Trigonal In3Al5Sb8 from first principles

In3Al5Sb8 was modelled from In3Ga5N8 (P3m1; itself made from GaN by substitution) by replacing Ga by Al, then replacing N by Sb.

How was it computed?
Structure relaxed by r2SCAN in the program VASP. Also run on that structure: the hybrid HSE06@PBE (GPAW). Relaxed separately: PBEsol (VASP).

Computing times, on virtual CPUs of a shared Intel Xeon server
Method | k-points | One run
r2SCAN (VASP) | 6×6×1 | not given
PBEsol (VASP) | 6×6×1 | not given
HSE06@PBE (GPAW) | 4×4×1 | 5.8 min on 8 CPUs
One run is the wall time to compute the 16-atom cell from scratch, at fixed geometry with those k-points, plus any analysis of its bands, orbitals and charges, which differs between methods.

What does the calculation predict?
Property | r2SCAN | HSE06@PBE | PBEsol
Band gap (eV) | 0.67 | 0.88 | 0.29
Formation energy (eV/atom) | −0.225 | n/a | −0.072
Volume per atom (Å³) | 31.58 | n/a | 31.22
Harmonic-mean electron mass (m_e) | 0.164 | n/a | n/a
Harmonic-mean hole mass (m_e) | 0.18 | n/a | n/a

In r2SCAN the gap is direct; the valence edge is mainly Sb p; the conduction edge is mainly Al s and Sb s. mBJ+SOC in the program VASP has no result, as it failed a test of convergence.

What is known of its stability?
At 0 K, the machine-learned potential PET-MAD-S 1.6 finds no imaginary vibration in a supercell of 64 atoms.

Where are the atoms?
The crystal is trigonal (P3m1). Its primitive cell in extended XYZ format, in Å:
16
Lattice="4.4552 0 0 -2.2276 3.8583 0 0 0 29.3981" pbc="T T T"
Sb 2.228 1.286 6.406
Sb 0 2.572 2.848
Sb 2.228 1.286 13.501
Sb 0 2.572 9.965
Sb 2.228 1.286 21.277
Sb 0 2.572 17.384
Sb 2.228 1.286 28.7
Sb 0 2.572 24.8
Al 2.228 1.286 3.715
Al 0 2.572 7.274
Al 2.228 1.286 10.826
Al 0 2.572 22.122
Al 0 2.572 0.154
In 0 2.572 14.561
In 2.228 1.286 18.438
In 2.228 1.286 25.865

Al has 4 Sb at 2.68 to 2.71 Å; In has 4 Sb at 2.78 to 2.84 Å.